Tetragonal Ce2BiAlO6 from first principles

This crystal was built from La2TiAlO6 (P4/mmm; itself made from LaAlO3 by substitution) by replacing La by Gd, then replacing Gd by Ce, then replacing Ti by Bi.

The geometry is from PBEsol (GPAW, 800 eV cutoff) under symmetry constraints. Single-point runs followed with PBE (VASP). Values from the machine-learned potential MACE-MPA-0 follow a separate relaxation.

Computing times, on virtual CPUs of a shared server
Method | k-points | One run
PBEsol (GPAW) | 6×6×9 | 4.1 min on 8 CPUs
PBE (VASP) | 6×6×9 | not given
MACE-MPA-0 | n/a | under 1 s on 1 CPU
One run is the wall time to compute the 10-atom cell from scratch, at fixed geometry with those k-points, plus any analysis of its bands, orbitals and charges, which differs between methods.

A machine-learned potential finds that this structure, once disturbed, distorts and gains at least 387 meV per atom. The density of states is a broadened average over interpolated bands, and can be 20% or more from the value at the Fermi level itself. PBEsol often misses the gap of magnetic compounds like this one. The spins were started parallel, and another order may lie lower.

data_Ce2BiAlO6
_symmetry_space_group_name_H-M 'P4/mmm'
_symmetry_Int_Tables_number 123
_cell_length_a 5.692
_cell_length_b 5.692
_cell_length_c 4.173
_cell_angle_alpha 90
_cell_angle_beta 90
_cell_angle_gamma 90
loop_
_atom_site_label
_atom_site_fract_x
_atom_site_fract_y
_atom_site_fract_z
O1 0.2719 0.2719 0
O2 0 0 0.5
O3 0.5 0.5 0.5
Al1 0.5 0.5 0
Bi1 0 0 0
Ce1 0 0.5 0.5

Property | PBEsol | MACE-MPA-0 | PBE
Formation energy (eV/atom) | −2.219 | −2.397 | n/a
Spin moment per atom (μB) | 0.24 | n/a | 0.24
Volume per atom (Å³) | 13.52 | 13.97 | n/a
Density of states at E_F (states/eV per atom) | 2.18 | n/a | 1.20

It has no band gap in PBEsol, and the states at the Fermi level are mainly Ce f. In VASP, PBEsol gives a density of states at E_F of 1.63 states/eV per atom. Local-orbital PBE in the program CP2K has no result, as it didn't converge within the allowed steps.

At 0 K, MACE-MPA-0 finds it unstable against strain.